Relaxed structures: PtSnSe

In PtSnSe, one Sn atom in 8 was replaced by P, As or Bi. All runs used one cell of 24 atoms, in which the atoms and the lattice relaxed.

PtSnSe (P213), relaxed in PBE (VASP):
{"group": "P2_13", "cell": {"a": 6.366}, "sites": [["Pt", "4a", 0.0046, 0.0046, 0.0046], ["Se", "4a", 0.1223, 0.8777, 0.3777], ["Sn", "4a", 0.1231, 0.6231, 0.8769]]}

P substituting for Sn in PtSnSe (P213), 1 in 8, relaxed in PBE (VASP):
{"group": "R3", "cell": {"a": 8.915, "c": 22.081}, "sites": [["P", "3a", 0, 0, 0.3099], ["Pt", "3a", 0, 0, 0.499], ["Pt", "3a", 0, 0, 0.9979], ["Pt", "9b", 0.0236, 0.5074, 0.9988], ["Pt", "9b", 0.1625, 0.3365, 0.8345], ["Se", "3a", 0, 0, 0.1978], ["Se", "3a", 0, 0, 0.6838], ["Se", "9b", 0.0864, 0.4181, 0.6035], ["Se", "9b", 0.0888, 0.4181, 0.1043], ["Sn", "3a", 0, 0, 0.8078], ["Sn", "9b", 0.0018, 0.7496, 0.5634], ["Sn", "9b", 0.0022, 0.7505, 0.0635]]}

As substituting for Sn in PtSnSe (P213), 1 in 8, relaxed in PBE (VASP):
{"group": "R3", "cell": {"a": 8.956, "c": 22.056}, "sites": [["As", "3a", 0, 0, 0.3108], ["Pt", "3a", 0, 0, 0.4982], ["Pt", "3a", 0, 0, 0.9979], ["Pt", "9b", 0.0099, 0.5006, 0.9997], ["Pt", "9b", 0.1629, 0.3367, 0.8345], ["Se", "3a", 0, 0, 0.1946], ["Se", "3a", 0, 0, 0.6854], ["Se", "9b", 0.0863, 0.4169, 0.6036], ["Se", "9b", 0.0874, 0.4164, 0.1039], ["Sn", "3a", 0, 0, 0.8095], ["Sn", "9b", 0.0017, 0.7506, 0.0633], ["Sn", "9b", 0.0024, 0.7508, 0.5629]]}

Bi substituting for Sn in PtSnSe (P213), 1 in 8, relaxed in PBE (VASP):
{"group": "R3", "cell": {"a": 9.06, "c": 22.048}, "sites": [["Bi", "3a", 0, 0, 0.8124], ["Pt", "3a", 0, 0, 0.4978], ["Pt", "3a", 0, 0, 0.997], ["Pt", "9b", 0.1635, 0.3361, 0.3345], ["Pt", "9b", 0.1681, 0.3435, 0.8342], ["Se", "3a", 0, 0, 0.1887], ["Se", "3a", 0, 0, 0.687], ["Se", "9b", 0.0848, 0.4136, 0.6037], ["Se", "9b", 0.086, 0.4149, 0.1039], ["Sn", "3a", 0, 0, 0.313], ["Sn", "9b", 0.0004, 0.7512, 0.563], ["Sn", "9b", 0.0042, 0.7534, 0.0619]]}
